Relaxed structures from a DFT study of C on Mg's site in MgAl2O4 (Fd-3m)

They can include metastable forms and reference structures, such as a clean host or a free molecule. Learned potentials proposed many of the starting structures, and made any amorphous part.

A periodic cell (Al24CMg11O48), relaxed in r2SCAN:
84
Lattice="-8.0847 -4.0424 4.0424 -4.0424 4.0424 8.0847 -4.0424 8.0847 -4.0424" pbc="T T T"
Al -4.001 6.07 -2.005
Al -6.061 8.058 -2.003
O -5.929 6.156 -1.904
O -9.979 3.93 -0.132
O -4.118 6.172 -0.105
O -5.934 7.974 -0.108
Al -2.176 1.987 0.03
Al -8.089 4.071 0.016
Al -6.045 6.064 0.007
O -3.995 1.909 0.119
O -6.162 4.157 0.111
O -7.946 5.966 0.108
Mg -7.069 1 1.032
Mg -7.048 9.093 1.012
O -3.96 0.092 1.934
O -2.143 1.893 1.894
O -7.942 4.164 1.912
O -6.153 5.951 1.904
O -10.151 1.871 1.958
Al -4.068 1.993 2.041
Al -6.057 4.051 2.013
Al -8.096 6.07 2.028
Al -10.056 -0.015 2.053
O -12.241 3.927 2.135
O -4.13 3.912 2.101
Al -10.05 8.069 2.06
O -8.112 -0.208 2.233
O -5.956 2.129 2.151
O -9.925 6.229 2.186
O -8.127 7.995 2.165
Mg -9.104 3.11 3.006
Mg -5.048 7.087 2.983
Mg -5.084 -1.048 3.073
O -4.125 2.123 3.924
O -5.912 3.948 3.926
O -9.877 -0.208 3.996
Al -3.999 4.016 3.987
Al -12.094 4.069 4.021
Al -10.082 6.07 4.015
O -8.13 6.173 3.98
O -9.945 7.995 3.982
Al -8.019 0.144 4.091
Al -6.021 2.057 4.076
Al -8.036 8.06 4.074
O -7.862 -2.204 4.245
O -6.155 0.145 4.172
O -7.953 1.981 4.157
O -10.197 4.164 4.169
O -12.002 5.967 4.164
O -6.092 8.155 4.213
O -7.916 9.934 4.195
C -7.797 -3.426 4.304
Mg -11.078 0.999 5.042
Mg -7.028 5.036 5.083
Mg -11.098 9.093 5.063
O -3.905 4.148 5.865
O -11.999 4.157 5.948
O -7.938 0.145 5.955
O -6.126 1.949 5.984
O -10.206 5.953 5.958
Al -14.113 8.058 6.044
O -7.895 8.156 6.018
Al -8.034 2.056 6.089
Al -10.097 4.052 6.054
Al -12.104 6.064 6.065
O -9.959 2.13 6.154
O -8.184 3.948 6.198
O -14.016 6.157 6.182
O -12.219 7.975 6.177
O -5.835 6.107 6.274
Mg -9.036 -1.048 7.025
Mg -9.125 7.088 7.061
Mg -4.947 3.077 7.162
Al -10.069 1.994 8.041
O -8.185 2.124 7.985
O -10.008 3.912 7.98
O -12.217 6.175 7.993
O -10.176 0.093 8.148
O -11.99 1.908 8.113
Al -8.122 4.018 8.111
Al -14.117 6.068 8.109
O -6.244 4.147 8.205
Al -12.079 1.989 9.932
O -10.216 1.893 9.967

A periodic cell (Al24CMg11O48, charge -2, atomic moments summing to 1.2 μB), relaxed in r2SCAN:
84
Lattice="-8.0847 -4.0424 4.0424 -4.0424 4.0424 8.0847 -4.0424 8.0847 -4.0424" pbc="T T T"
Al -4.013 6.108 -2.077
O -5.91 6.147 -1.96
Al -6.005 8.074 -2.034
O -9.909 3.843 -0.218
Al -8.065 4.005 -0.053
Al -5.989 6.018 -0.066
O -4.117 6.142 -0.125
O -5.952 7.931 -0.103
Al -1.971 2.015 -0.019
O -7.812 5.892 -0.02
O -3.908 1.897 0.113
O -6.074 4.11 0.072
Mg -7.043 1.017 1.009
Mg -7.085 9.054 0.984
C -9.9 5.694 1.525
O -7.824 4.058 1.84
O -3.928 0.074 1.938
O -10.209 1.888 1.854
O -2.121 1.901 1.906
O -6.125 5.936 1.884
Al -8.006 5.99 1.902
Al -4 1.986 2.028
Al -5.988 4.011 1.966
O -8.207 -0.087 2.068
O -5.891 2.112 2.112
O -4.101 3.92 2.119
O -8.283 7.938 2.067
O -12.259 3.892 2.161
O -10.755 6.396 2.298
Mg -9.162 3.153 2.892
Mg -5.027 7.057 3.023
Mg -5.103 -1.096 3.154
O -8.279 6.152 3.838
O -8.241 -1.834 3.856
O -10.034 -0.089 3.871
O -4.143 2.13 3.932
O -5.917 3.952 3.894
O -10.008 8.029 3.937
Al -8.119 0.02 3.998
Al -6.076 2.06 4.007
Al -12.127 4.039 3.996
Al -3.993 4.035 4.025
Al -8.107 8.08 3.989
O -6.212 0.175 4.147
O -7.997 2.01 4.07
O -10.225 4.189 4.146
Al -10.192 6.098 4.081
O -6.197 8.164 4.088
O -7.973 9.971 4.093
O -12.095 5.928 4.255
Mg -11.08 1.014 5.044
Mg -7.094 5.063 4.973
Mg -11.138 9.132 5.054
O -8.079 0.284 5.894
O -6.179 1.989 5.933
O -3.905 4.151 5.91
O -7.969 8.179 5.891
Al -8.112 2.108 5.998
O -12.001 4.118 5.956
O -10.208 5.958 5.955
Al -6.07 8.075 6.008
Al -6.155 0.102 6.059
O -8.201 3.981 6.15
Al -10.117 4.061 6.055
Al -12.157 6.024 6.074
O -14.053 6.116 6.136
O -5.975 6.166 6.109
O -12.194 7.93 6.12
Al -14.121 8.066 6.057
O -10.009 2.18 6.157
Mg -8.957 -1.069 6.981
Mg -9.032 7.05 7.039
Mg -5.003 3.093 7.086
O -8.184 2.16 7.939
O -12.201 6.112 7.939
O -9.978 3.944 7.967
Al -14.151 6.081 8.041
O -10.161 0.091 8.149
Al -10.08 2.014 8.073
Al -8.074 4.046 8.098
O -11.983 1.903 8.174
O -6.181 4.15 8.182
O -10.184 1.908 9.964
Al -12.103 2.019 10.122

A periodic cell (Al52CMg25O104, charge -2, atomic moments summing to 1.2 μB), relaxed in r2SCAN:
182
Lattice="12.1271 4.0424 0 4.0424 0 12.1271 0 -12.1271 4.0424" pbc="T T T"
Mg 9.112 1.005 1.001
O 1.927 -2.14 1.903
O 10.002 -2.123 1.901
O 4.304 0.005 1.857
O 12.242 0.12 1.903
Al 2.022 -4.023 2.014
Al 8.109 -2.033 2.031
Al 6.127 -0.036 1.985
Al 12.141 2.08 2.016
O 3.937 -4.16 2.134
O 6.225 -1.942 2.134
O 8.011 -0.121 2.139
O 10.199 2.107 2.141
Mg 2.974 -0.883 2.943
Mg 7.081 -5.053 3.036
Mg 11.103 -0.976 3.017
O 6.196 -8.206 3.938
O 11.978 -5.875 3.902
O 2.134 -4.136 3.931
O 10.181 -4.112 3.91
O 7.983 -1.91 3.948
O 6.189 -0.105 3.924
O 4.314 -10.273 4.042
Al 8.109 -8.071 4.041
Al 10.159 -6.056 4.048
Al 2.001 -6.038 4.041
O 3.923 -5.943 3.951
Al 4.034 -4.016 4.029
Al 12.101 -4.035 4.042
Al 6.059 -2.009 4.032
Al 10.104 2.023 4.043
O 12 2.108 3.967
O 9.994 -7.968 4.149
O 8.203 -6.169 4.147
O 5.947 -3.923 4.143
O 4.135 -2.089 4.121
O 12.231 -2.067 4.131
Al 8.087 -0.002 4.056
O 1.879 -7.922 4.184
O 1.881 0.138 4.195
O 9.987 0.116 4.172
O 8.183 1.905 4.162
Mg 5.027 -7.11 5.048
Mg 5.029 1.019 5.017
Mg 9.104 -3.026 5.072
Mg 13.149 1.025 5.055
C 2.217 -10.507 5.619
O 6 -10.229 5.941
O 8.204 -7.977 5.947
O 4.15 -3.915 5.94
O 12.137 -3.773 5.942
O 5.954 -2.125 5.943
Al 4.114 -10.191 5.972
O 9.986 -6.167 5.957
O 1.893 -6.115 5.964
Al 8.098 -6.076 6.046
Al 6.061 -4.046 6.049
Al 4.044 -2 6.04
Al 12.094 -1.952 6.041
O 8.179 0.12 5.968
O 9.974 1.917 5.974
O 3.852 -8.235 6.15
Al 10.156 -8.076 6.062
Al 1.928 -7.999 6.092
Al 10.088 0.026 6.084
O 11.974 -8.227 6.244
O 6.161 -5.969 6.152
O 7.965 -4.164 6.158
O 2.143 -1.91 6.18
O 10.191 -1.86 6.176
O 3.933 -0.094 6.173
O 12.011 -0.07 6.184
O 1.377 -9.782 6.394
Mg 11.252 -5.133 6.997
Mg 7.099 -9.095 7.067
Mg 3.043 -5.033 7.074
Mg 7.078 -1.021 7.085
O 3.847 -10.021 7.924
O 10.174 -8.215 8.01
O 2.118 -8.143 8.028
O 7.962 -5.975 7.959
O 6.172 -4.169 7.952
O 3.949 -1.908 7.958
O 12.019 -1.878 7.978
O 10.22 -0.094 7.99
Al 4.01 -8.106 8.061
Al 12.099 -8.088 8.083
Al 6.058 -6.077 8.063
Al 8.112 -4.071 8.059
Al 10.118 -2.039 8.07
Al 4.058 0.011 8.094
Al 12.13 0.018 8.093
Al 14.174 2.031 8.092
Al 1.927 -10.08 8.172
O 5.93 -7.998 8.17
O 4.151 -6.183 8.177
O 10.036 -3.975 8.158
O 8.216 -2.169 8.164
O 5.964 0.109 8.19
O 14.055 0.123 8.198
O 12.264 1.922 8.2
O 12.136 -6.192 8.355
Mg 9.09 -7.067 9.104
Mg 5.055 -3.046 9.072
Mg 13.099 -3.013 9.125
Mg 9.099 1.033 9.102
O 4.147 -7.986 9.983
O 5.953 -6.183 9.979
O 8.213 -3.973 9.962
O 10.021 -2.171 9.965
O 4.168 0.108 9.979
O 12.266 0.119 9.995
O 14.078 1.931 10.008
Al 8.069 -10.098 10.107
Al 6.054 -8.092 10.098
Al 14.137 -8.087 10.123
O 12.236 -8.006 10.056
O 14.022 -6.168 10.053
Al 4.04 -6.072 10.094
Al 10.113 -4.071 10.089
Al 8.095 -2.053 10.081
Al 6.083 -0.012 10.129
Al 14.168 0.013 10.109
Al 12.168 2.041 10.101
O 6.155 -9.996 10.206
O 7.958 -8.189 10.221
Al 12.089 -6.099 10.177
O 3.942 -4.164 10.202
O 12.01 -4.165 10.247
O 6.201 -1.967 10.161
O 14.259 -1.906 10.213
O 8.031 -0.161 10.153
O 10.274 2.132 10.182
O 10.181 -5.972 10.273
Mg 3.043 -9.09 11.142
Mg 11.096 -9.107 11.146
Mg 7.08 -5.057 11.109
Mg 11.143 -1.043 11.073
Mg 15.219 3.082 11.161
O 6.268 -0.199 11.927
O 7.965 -9.992 12.014
O 6.159 -8.193 12.009
O 14.273 -8.196 12.026
O 3.94 -5.958 12.004
O 10.208 -4.16 12.032
O 8.032 -1.977 11.968
O 14.271 -0.115 12.012
O 12.056 2.136 12.005
Al 6.056 -10.11 12.142
O 11.996 -5.962 12.057
Al 4.06 -4.034 12.127
Al 12.118 -4.043 12.141
Al 6.081 -1.997 12.108
Al 14.155 -2.023 12.125
Al 8.108 -0.044 12.083
Al 10.176 1.984 12.089
O 4.16 -10.212 12.248
Al 8.06 -8.094 12.159
Al 10.079 -6.064 12.161
O 5.964 -3.941 12.229
O 14.033 -3.928 12.232
O 4.164 -2.15 12.227
O 12.247 -2.135 12.232
O 10.097 0.079 12.209
O 9.97 -7.981 12.263
O 8.169 -6.185 12.265
Mg 5.063 -7.063 13.142
Mg 13.152 -7.077 13.145
Mg 9.105 -3.032 13.156
O 5.972 -10.217 14.029
O 12.241 -3.933 14.037
O 8.16 -8.006 14.088
O 9.978 -6.183 14.064
Al 14.159 -4.047 14.145
Al 4.064 -10.104 14.208
O 3.926 -8.157 14.235
Al 10.092 -8.098 14.169
Al 8.066 -6.083 14.177
O 14.251 -5.942 14.236
O 12.023 -8.183 14.257
O 6.17 -5.938 14.263
Mg 7.006 -9.191 15.308

A periodic cell (Al24CMg11O48, charge +2), relaxed in HSE06:
84
Lattice="-8.0847 -4.0424 4.0424 -4.0424 4.0424 8.0847 -4.0424 8.0847 -4.0424" pbc="T T T"
Al -3.999 5.965 -2.042
O -5.869 6.233 -1.94
O -4.083 6.283 -0.185
O -5.858 8.036 -0.192
Al -2.102 1.945 0.026
Al -7.925 4.1 0.019
Al -6.023 6.113 -0.014
O -3.957 1.885 0.115
O -10.464 4.087 0.08
O -6.099 4.197 0.076
O -7.935 5.977 0.074
C -11.494 4.645 0.633
Mg -7.112 1.01 1.04
Mg -7.054 9.117 0.999
O -12.048 4.088 1.662
O -3.981 0.085 1.921
O -10.191 1.862 1.937
O -2.151 1.869 1.889
O -7.955 4.191 1.871
O -6.147 5.982 1.863
Al -2.125 0.001 1.981
Al -4.083 2.013 2.015
Al -6.04 4.074 2.02
Al -8.12 6.091 2.008
Al -10.111 8.064 2.017
Al -10.07 -0.069 2.058
O -5.973 2.156 2.116
O -4.141 3.932 2.094
O -8.163 7.998 2.134
O -8.146 -0.217 2.225
O -9.973 6.217 2.155
Mg -9.135 3.13 2.993
Mg -5.061 7.039 3.041
Mg -5.121 -1.04 3.054
O -4.155 2.123 3.906
O -5.94 3.953 3.909
O -9.903 -0.217 3.982
Al -6.06 2.052 4.037
Al -4.038 4.018 3.991
Al -10.12 6.091 4.008
O -8.177 6.17 3.951
O -9.994 7.998 3.964
Al -8.086 8.039 4.041
O -8.023 -2.429 4.105
O -6.207 0.135 4.139
Al -8.065 0.175 4.063
O -7.999 1.995 4.128
Al -12.109 4.1 4.204
O -10.256 4.191 4.172
O -12.054 5.977 4.192
O -6.131 8.144 4.205
O -7.96 9.93 4.167
Mg -11.088 1.01 5.016
Mg -7.06 5.037 5.068
Mg -11.129 9.117 5.074
O -7.989 0.135 5.921
O -6.195 1.918 5.933
O -3.942 4.102 5.899
O -12.052 4.196 6.029
O -10.265 5.983 5.981
O -7.923 8.144 5.997
Al -8.09 2.052 6.068
Al -10.108 4.075 6.087
Al -12.142 6.113 6.105
O -10.011 2.157 6.155
O -8.219 3.953 6.188
O -5.874 6.099 6.254
O -14.068 6.233 6.259
O -12.32 8.036 6.269
Mg -9.074 -1.04 7.007
Mg -5.064 2.978 7.064
Mg -9.087 7.039 7.067
Al -10.113 2.013 8.045
O -8.222 2.123 7.973
O -10.034 3.932 7.986
O -12.312 6.283 8.045
O -10.207 0.085 8.147
Al -8.137 4.018 8.09
Al -14.169 5.964 8.129
O -12.013 1.885 8.172
O -6.228 4.102 8.186
Al -10.147 0.001 10.003
Al -12.102 1.944 10.028
O -10.239 1.869 9.976

A periodic cell (Al24CMg11O48, charge +1, net moment 1 μB), relaxed in HSE06:
84
Lattice="-8.0847 -4.0424 4.0424 -4.0424 4.0424 8.0847 -4.0424 8.0847 -4.0424" pbc="T T T"
Al -4.007 6.014 -2.055
O -5.895 6.21 -1.928
O -4.087 6.28 -0.183
O -5.857 8.03 -0.193
Al -2.053 1.939 0.017
O -10.421 4.034 0.021
Al -7.976 4.105 0.03
Al -6.029 6.106 -0.015
O -3.946 1.896 0.115
O -6.12 4.192 0.087
O -7.941 5.982 0.09
C -11.675 4.464 0.453
Mg -7.119 1.012 1.041
Mg -7.051 9.111 0.988
O -12.112 4.032 1.707
O -3.97 0.087 1.927
O -10.19 1.877 1.938
O -2.143 1.873 1.89
O -7.954 4.194 1.886
O -6.143 5.983 1.869
Al -2.077 -0.004 1.968
Al -4.067 2.008 2.011
Al -6.044 4.07 2.017
Al -8.114 6.097 2.019
Al -10.095 8.075 2.033
Al -10.072 -0.049 2.054
O -5.968 2.152 2.116
O -4.139 3.937 2.091
O -8.151 8.002 2.141
O -8.144 -0.209 2.228
O -9.952 6.238 2.177
Mg -9.128 3.123 2.999
Mg -5.054 7.052 3.043
Mg -5.118 -1.04 3.059
O -4.15 2.125 3.901
O -5.941 3.953 3.906
O -9.899 -0.209 3.983
Al -6.055 2.053 4.045
Al -4.032 4.026 3.991
Al -10.11 6.096 4.013
O -8.164 6.177 3.965
O -9.988 8.002 3.978
O -8.077 -2.38 4.052
Al -8.05 0.133 4.076
O -7.991 1.98 4.138
Al -8.074 8.046 4.055
O -6.189 0.143 4.153
Al -12.097 4.106 4.156
O -10.242 4.193 4.174
O -12.039 5.984 4.189
O -6.124 8.164 4.203
O -7.965 9.907 4.162
Mg -11.086 1.013 5.009
Mg -7.056 5.034 5.072
Mg -11.139 9.113 5.078
O -7.975 0.143 5.937
O -6.178 1.934 5.949
O -3.948 4.101 5.871
O -12.042 4.193 6.009
O -10.258 5.984 5.985
O -7.924 8.163 6.005
Al -8.082 2.053 6.074
Al -10.111 4.071 6.085
Al -12.142 6.107 6.101
O -10.011 2.153 6.16
O -8.222 3.953 6.188
O -5.897 6.121 6.231
O -14.056 6.209 6.231
O -12.32 8.031 6.269
Mg -9.068 -1.039 7.01
Mg -5.028 3.015 7.099
Mg -9.087 7.054 7.075
O -8.226 2.126 7.977
O -10.035 3.937 7.988
O -12.311 6.278 8.041
Al -10.115 2.01 8.061
Al -8.135 4.027 8.098
Al -14.182 6.014 8.12
O -10.202 0.087 8.157
O -12.011 1.894 8.181
O -6.256 4.1 8.178
Al -10.158 -0.005 10.05
O -10.238 1.872 9.985
Al -12.111 1.94 10.072

A periodic cell (Al24CMg11O48), relaxed in HSE06:
84
Lattice="-8.0847 -4.0424 4.0424 -4.0424 4.0424 8.0847 -4.0424 8.0847 -4.0424" pbc="T T T"
Al -4.001 5.996 -2.071
O -5.895 6.224 -1.956
O -4.097 6.277 -0.214
O -5.891 8.018 -0.189
O -9.916 3.888 -0.143
Al -2.143 1.989 0.035
Al -8.093 4.064 -0.008
Al -6.048 6.085 -0.027
O -4.01 1.915 0.12
O -6.147 4.194 0.083
O -7.928 5.988 0.079
C -12.114 4.523 0.51
Mg -7.053 9.112 0.984
Mg -7.09 0.974 1.058
O -12.223 4.193 1.815
O -4.029 0.095 1.944
O -10.177 1.88 1.939
O -2.225 1.898 1.915
O -7.936 4.186 1.893
O -6.135 5.987 1.864
Al -2.161 0.005 2.003
Al -4.114 2.025 2.03
Al -6.064 4.075 2.005
Al -8.104 6.085 1.997
Al -10.069 -0.034 2.051
O -5.989 2.152 2.145
O -4.16 3.946 2.103
O -8.131 8.001 2.135
Al -10.072 8.082 2.05
O -9.931 6.245 2.163
O -8.143 -0.221 2.264
Mg -9.103 3.11 2.983
Mg -5.044 7.075 3.025
Mg -5.139 -1.058 3.097
O -4.165 2.131 3.918
O -5.941 3.958 3.918
O -8.137 6.175 3.948
O -9.936 -0.177 3.991
Al -4.022 4.03 4.011
Al -10.085 6.082 3.988
O -9.945 7.999 3.968
Al -8.03 8.049 4.04
Al -8.068 0.119 4.117
Al -6.058 2.065 4.077
Al -12.103 4.112 4.093
O -10.231 4.17 4.13
O -12.01 5.967 4.148
O -8.196 -2.261 4.226
O -6.199 0.146 4.181
O -7.986 1.971 4.161
O -6.099 8.163 4.214
O -7.918 9.903 4.168
Mg -11.119 1.033 5.017
Mg -11.104 9.114 5.036
Mg -7.055 5.039 5.079
O -3.923 4.12 5.873
O -12.015 4.151 5.945
O -10.211 5.939 5.926
O -7.97 0.153 5.972
O -6.157 1.953 5.986
O -7.923 8.157 6.005
Al -8.069 2.055 6.094
Al -10.112 4.045 6.051
Al -12.1 6.082 6.066
Al -14.131 8.057 6.088
O -10.005 2.137 6.159
O -8.226 3.946 6.182
O -13.999 6.142 6.162
O -12.196 7.973 6.152
O -5.904 6.123 6.254
Mg -9.08 -1.047 7.021
Mg -9.141 7.067 7.053
Mg -4.955 3.087 7.171
O -8.23 2.13 7.985
O -10.044 3.913 7.975
O -12.182 6.151 7.976
Al -10.115 1.988 8.071
Al -8.179 4.031 8.097
Al -14.1 6.082 8.09
O -10.199 0.092 8.167
O -12.017 1.907 8.186
O -6.336 4.133 8.201
O -10.239 1.88 10
Al -12.11 1.935 10.07

A periodic cell (Al24CMg11O48, charge -1, net moment 1 μB), relaxed in HSE06:
84
Lattice="-8.0847 -4.0424 4.0424 -4.0424 4.0424 8.0847 -4.0424 8.0847 -4.0424" pbc="T T T"
Al -4.004 6.087 -1.998
Al -6.069 8.02 -1.984
O -5.948 6.116 -1.877
O -9.928 3.866 -0.16
O -4.124 6.138 -0.088
O -5.96 7.934 -0.079
Al -8.11 4.037 0.008
Al -6.055 6.036 0.014
O -3.974 1.88 0.122
Al -2.125 1.901 0.06
O -6.171 4.131 0.12
O -7.957 5.94 0.122
Mg -7.045 0.994 1.024
Mg -7.058 9.086 1.006
O -7.942 4.147 1.922
O -6.162 5.932 1.912
O -4.002 0.066 1.959
O -10.153 1.858 1.964
O -2.191 1.856 1.952
Al -6.058 4.036 2.014
Al -8.098 6.058 2.035
Al -10.054 -0.025 2.064
Al -4.074 1.969 2.052
O -4.137 3.9 2.104
Al -10.028 8.091 2.077
O -8.111 -0.194 2.189
O -5.954 2.131 2.155
O -12.291 3.888 2.166
O -9.909 6.249 2.203
O -8.115 7.998 2.184
Mg -9.105 3.086 3.007
Mg -5.06 7.093 2.975
Mg -5.135 -1.086 3.113
O -4.128 2.139 3.94
O -5.914 3.947 3.932
O -9.858 -0.234 3.996
Al -12.108 4.045 3.997
Al -3.995 4.007 3.991
Al -10.08 6.066 4.014
O -8.129 6.173 3.985
O -9.932 8.002 3.993
O -7.392 -1.807 4.121
Al -7.976 0.102 4.088
Al -6.014 2.072 4.095
Al -8.028 8.069 4.085
C -8.219 -2.69 4.22
O -6.084 0.229 4.195
O -7.947 1.957 4.161
O -10.197 4.153 4.158
O -11.996 5.95 4.153
O -6.102 8.164 4.211
O -7.919 9.963 4.198
Mg -11.068 0.96 5.031
Mg -7.038 5.03 5.085
Mg -11.104 9.093 5.057
O -11.993 4.14 5.93
O -3.901 4.154 5.888
O -10.198 5.936 5.947
O -7.917 0.142 5.968
O -6.126 1.972 6.01
Al -10.099 4.033 6.039
O -7.897 8.158 6.017
Al -8.032 2.044 6.085
O -9.962 2.11 6.141
Al -12.102 6.048 6.053
Al -14.109 8.045 6.084
O -8.196 3.93 6.19
O -14.004 6.129 6.159
O -5.841 6.106 6.239
O -12.2 7.948 6.151
Mg -9.043 -1.065 7.022
Mg -9.114 7.072 7.066
Mg -4.954 3.117 7.187
Al -10.07 1.964 8.024
O -8.209 2.092 7.97
O -10.015 3.892 7.961
O -12.188 6.132 7.973
O -10.188 0.071 8.147
O -11.997 1.895 8.096
Al -8.145 3.983 8.129
Al -14.106 6.084 8.107
O -6.32 4.037 8.236
O -10.201 1.885 9.913
Al -12.071 1.996 9.906

A periodic cell (Al24CMg11O48, charge -2, net moment 2 μB), relaxed in HSE06:
84
Lattice="-8.0847 -4.0424 4.0424 -4.0424 4.0424 8.0847 -4.0424 8.0847 -4.0424" pbc="T T T"
Al -4.007 6.082 -1.987
Al -6.045 8.032 -1.991
O -5.956 6.119 -1.87
O -9.931 3.855 -0.17
O -4.134 6.122 -0.063
O -5.963 7.937 -0.069
Al -2.079 1.906 0.002
Al -8.117 4.034 0.007
Al -6.063 6.042 0.016
O -3.962 1.873 0.118
O -6.178 4.132 0.115
O -7.966 5.939 0.129
Mg -7.059 0.975 1.039
Mg -7.072 9.094 1
O -2.174 1.85 1.929
O -7.948 4.142 1.925
O -6.168 5.931 1.919
O -4.01 0.051 1.965
O -10.156 1.857 1.962
Al -4.063 1.955 2.035
Al -6.059 4.027 2.006
Al -8.099 6.061 2.044
Al -10.057 -0.036 2.053
O -5.954 2.13 2.14
O -4.139 3.899 2.087
Al -10.028 8.102 2.083
O -8.128 -0.201 2.184
O -12.28 3.856 2.199
O -9.891 6.255 2.24
O -8.113 8.006 2.193
Mg -9.105 3.07 3.013
Mg -5.056 7.075 3.004
Mg -5.214 -1.115 3.153
C -8.206 -2.525 3.939
O -4.114 2.138 3.904
O -5.918 3.944 3.911
O -9.872 -0.216 3.984
Al -12.108 4.029 4.009
Al -3.976 4 3.966
Al -10.076 6.066 4.029
O -8.132 6.181 3.991
O -9.934 8.011 4.007
Al -7.949 0.062 4.092
Al -6.004 2.087 4.1
Al -8.033 8.08 4.089
O -6.031 0.285 4.222
O -7.941 1.95 4.166
O -10.19 4.143 4.174
O -11.989 5.939 4.161
O -6.112 8.185 4.194
O -7.923 9.973 4.199
O -7.3 -1.672 4.267
Mg -11.055 0.956 5.036
Mg -7.072 5.001 5.054
Mg -11.112 9.102 5.062
O -3.891 4.048 5.811
O -11.994 4.13 5.944
O -7.905 0.177 5.997
O -6.119 2.004 6.027
O -10.195 5.932 5.958
O -7.918 8.183 6.014
Al -8.028 2.045 6.095
Al -10.101 4.023 6.056
Al -12.102 6.041 6.059
O -5.974 6.148 6.137
Al -14.118 8.031 6.068
O -9.97 2.112 6.155
O -8.203 3.925 6.198
O -13.994 6.116 6.153
O -12.196 7.939 6.151
Mg -9.012 -1.086 6.989
Mg -9.101 7.069 7.072
Mg -4.923 3.159 7.2
Al -10.085 1.961 8.05
O -8.213 2.103 7.983
O -10.018 3.893 7.972
O -12.187 6.128 7.978
O -10.162 0.063 8.113
O -12.005 1.876 8.131
Al -8.138 3.983 8.143
Al -14.112 6.08 8.106
O -6.304 4.042 8.237
O -10.211 1.844 9.92
Al -12.136 1.917 10

A periodic cell (Al24CMg11O48, charge -2), relaxed in HSE06:
84
Lattice="-8.0847 -4.0424 4.0424 -4.0424 4.0424 8.0847 -4.0424 8.0847 -4.0424" pbc="T T T"
Al -4.008 6.084 -1.998
Al -6.055 8.028 -1.983
O -5.954 6.118 -1.873
O -9.943 3.85 -0.178
O -4.135 6.136 -0.075
O -5.959 7.934 -0.07
Al -8.122 4.032 0.005
Al -6.065 6.041 0.013
O -3.955 1.871 0.133
Al -2.071 1.944 0.075
O -6.177 4.133 0.113
O -7.969 5.938 0.127
Mg -7.064 0.963 1.042
Mg -7.073 9.09 0.994
O -10.161 1.865 1.949
O -7.949 4.143 1.921
O -6.166 5.932 1.918
O -4.011 0.033 1.959
O -2.205 1.846 1.976
Al -4.082 1.938 2.043
Al -6.062 4.028 2.005
Al -8.093 6.06 2.044
Al -10.051 -0.038 2.061
O -5.966 2.13 2.137
O -4.147 3.894 2.085
Al -10.041 8.09 2.075
O -8.125 -0.194 2.206
O -12.283 3.871 2.175
O -9.884 6.246 2.244
O -8.12 8.007 2.188
Mg -9.111 3.074 3.006
Mg -5.051 7.07 3.01
Mg -5.252 -1.137 3.166
C -8.221 -2.295 3.847
O -4.134 2.119 3.901
O -5.921 3.946 3.914
O -9.9 -0.157 3.988
Al -12.104 4.033 4.001
Al -3.968 3.977 3.953
Al -10.069 6.063 4.034
O -8.126 6.181 3.993
O -9.938 8.008 4.001
Al -7.975 0.095 4.106
Al -6.019 2.092 4.093
Al -8.034 8.078 4.088
O -6.055 0.293 4.214
O -7.951 1.97 4.171
O -10.187 4.142 4.176
O -11.983 5.936 4.161
O -6.111 8.18 4.195
O -7.928 9.973 4.188
O -7.231 -1.675 4.328
Mg -11.076 0.98 5.051
Mg -7.057 5.018 5.072
Mg -11.113 9.095 5.068
O -3.881 3.982 5.791
O -11.988 4.126 5.947
O -7.922 0.185 5.999
O -6.136 1.991 6.017
O -10.189 5.931 5.961
O -7.92 8.185 6.008
Al -8.034 2.052 6.097
Al -10.095 4.026 6.063
Al -12.097 6.033 6.062
Al -14.112 8.01 6.056
O -9.967 2.12 6.16
O -8.193 3.933 6.206
O -13.985 6.1 6.15
O -5.958 6.154 6.17
O -12.194 7.928 6.152
Mg -9.008 -1.096 6.986
Mg -4.958 3.098 7.15
Mg -9.091 7.067 7.079
Al -10.071 1.955 8.049
O -8.195 2.108 7.98
O -10.01 3.89 7.976
O -12.187 6.126 7.98
O -10.154 0.052 8.1
O -12 1.855 8.127
Al -8.117 3.987 8.143
Al -14.111 6.073 8.103
O -6.251 4.062 8.242
O -10.191 1.817 9.903
Al -12.11 1.843 9.983
